Relaxed structures: Si

The amount of P in Si was varied, by putting it in place of one Si atom in cells of 54, 32 and 16 atoms. In each cell the atoms and the lattice relaxed.

P substituting for Si in Si (Fd-3m), 1.85% P, relaxed in r2SCAN:
{"group": "F-43m", "cell": {"a": 16.311}, "sites": [["P", "4d", 0.25, 0.25, 0.75], ["Si", "4b", 0, 0, 0.5], ["Si", "16e", 0.0832, 0.0832, 0.4168], ["Si", "16e", 0.0834, 0.0834, 0.0834], ["Si", "16e", 0.1666, 0.1666, 0.8334], ["Si", "16e", 0.1667, 0.1667, 0.1667], ["Si", "24f", 0, 0, 0.1662], ["Si", "24g", 0.0835, 0.25, 0.25], ["Si", "48h", 0.0004, 0.1667, 0.3333], ["Si", "48h", 0.0834, 0.0834, 0.7491]]}

P substituting for Si in Si (Fd-3m), 1.85% P, relaxed in PBE:
{"group": "F-43m", "cell": {"a": 16.389}, "sites": [["P", "4d", 0.25, 0.25, 0.75], ["Si", "4b", 0, 0, 0.5], ["Si", "16e", 0.0832, 0.0832, 0.4168], ["Si", "16e", 0.0834, 0.0834, 0.0834], ["Si", "16e", 0.1665, 0.1665, 0.8335], ["Si", "16e", 0.1667, 0.1667, 0.1667], ["Si", "24f", 0, 0, 0.1661], ["Si", "24g", 0.0835, 0.25, 0.25], ["Si", "48h", 0.0004, 0.1667, 0.3333], ["Si", "48h", 0.0834, 0.0834, 0.7491]]}

P substituting for Si in Si (Fd-3m), 3.12% P, relaxed in r2SCAN:
{"group": "I-43m", "cell": {"a": 10.857}, "sites": [["P", "2a", 0, 0, 0], ["Si", "6b", 0, 0, 0.5], ["Si", "8c", 0.1243, 0.1243, 0.1243], ["Si", "24g", 0.0016, 0.2494, 0.7506], ["Si", "24g", 0.1246, 0.3744, 0.3744]]}

P substituting for Si in Si (Fd-3m), 3.12% P, relaxed in PBE:
{"group": "I-43m", "cell": {"a": 10.909}, "sites": [["P", "2a", 0, 0, 0], ["Si", "6b", 0, 0, 0.5], ["Si", "8c", 0.1244, 0.1244, 0.1244], ["Si", "24g", 0.0017, 0.2494, 0.7506], ["Si", "24g", 0.1245, 0.3744, 0.3744]]}

P substituting for Si in Si (Fd-3m), 6.25% P, relaxed in r2SCAN:
{"group": "F-43m", "cell": {"a": 10.838}, "sites": [["P", "4d", 0.25, 0.25, 0.75], ["Si", "4c", 0.25, 0.25, 0.25], ["Si", "16e", 0.1242, 0.1242, 0.8758], ["Si", "16e", 0.1254, 0.1254, 0.3746], ["Si", "24f", 0, 0, 0.2517]]}

P substituting for Si in Si (Fd-3m), 6.25% P, relaxed in PBE:
{"group": "F-43m", "cell": {"a": 10.891}, "sites": [["P", "4d", 0.25, 0.25, 0.75], ["Si", "4c", 0.25, 0.25, 0.25], ["Si", "16e", 0.1241, 0.1241, 0.8759], ["Si", "16e", 0.1254, 0.1254, 0.3746], ["Si", "24f", 0, 0, 0.2517]]}
